Relaxed structures: InPbTe

In InPbTe, every Te atom was replaced by S or Se. Each began in the structure of InPbTe, and the atoms and the lattice relaxed within its symmetry.

InPbSe (R-3m), held on the lattice of InPbTe, relaxed in rev-vdW-DF2 (VASP):
{"group": "R-3m", "cell": {"a": 4.541, "c": 38.63}, "sites": [["In", "6c", 0, 0, 0.2392], ["Pb", "6c", 0, 0, 0.3159], ["Se", "6c", 0, 0, 0.1189]]}
